Relaxed structures: Cd6Te5Se

Biaxial strain was applied to Cd6Te5Se in the (0001) plane. Positive strain is tensile. The atoms and the rest of the lattice relaxed, so that the only stress is the imposed one.

Cd6Te5Se (P31m), +0.8% biaxial strain in the (0001) plane, relaxed in PBE (VASP):
{"group": "P31m", "cell": {"a": 8.075, "c": 7.54}, "sites": [["Cd", "1a", 0, 0, 0.0187], ["Cd", "2b", "1/3", "2/3", 0.997], ["Cd", "3c", 0, 0.319, 0.4945], ["Se", "1a", 0, 0, 0.3778], ["Te", "2b", "1/3", "2/3", 0.3771], ["Te", "3c", 0, 0.3285, 0.8757]]}

Cd6Te5Se (P31m), +1.6% biaxial strain in the (0001) plane, relaxed in PBE (VASP):
{"group": "P31m", "cell": {"a": 8.139, "c": 7.495}, "sites": [["Cd", "1a", 0, 0, 0.0171], ["Cd", "2b", "1/3", "2/3", 0.9959], ["Cd", "3c", 0, 0.3189, 0.4932], ["Se", "1a", 0, 0, 0.3788], ["Te", "2b", "1/3", "2/3", 0.3785], ["Te", "3c", 0, 0.3287, 0.877]]}

Cd6Te5Se (P31m), +2.4% biaxial strain in the (0001) plane, relaxed in PBE (VASP):
{"group": "P31m", "cell": {"a": 8.203, "c": 7.452}, "sites": [["Cd", "1a", 0, 0, 0.0157], ["Cd", "2b", "1/3", "2/3", 0.9947], ["Cd", "3c", 0, 0.681, 0.492], ["Se", "1a", 0, 0, 0.3799], ["Te", "2b", "1/3", "2/3", 0.3798], ["Te", "3c", 0, 0.6712, 0.8782]]}

Cd6Te5Se (P31m), +2.4% biaxial strain in the (0001) plane, relaxed in r2SCAN (VASP):
{"group": "P31m", "cell": {"a": 8.126, "c": 7.374}, "sites": [["Cd", "1a", 0, 0, 0.0169], ["Cd", "2b", "1/3", "2/3", 0.9939], ["Cd", "3c", 0, 0.3187, 0.4915], ["Se", "1a", 0, 0, 0.3808], ["Te", "2b", "1/3", "2/3", 0.38], ["Te", "3c", 0, 0.3285, 0.8785]]}

Cd6Te5Se (P31m), +2.4% biaxial strain in the (0001) plane, other dimensions held, relaxed in PBE (VASP):
{"group": "P31m", "cell": {"a": 8.203, "c": 7.585}, "sites": [["Cd", "1a", 0, 0, 0.017], ["Cd", "2b", "1/3", "2/3", 0.9966], ["Cd", "3c", 0, 0.681, 0.4939], ["Se", "1a", 0, 0, 0.378], ["Te", "2b", "1/3", "2/3", 0.3778], ["Te", "3c", 0, 0.6712, 0.8766]]}
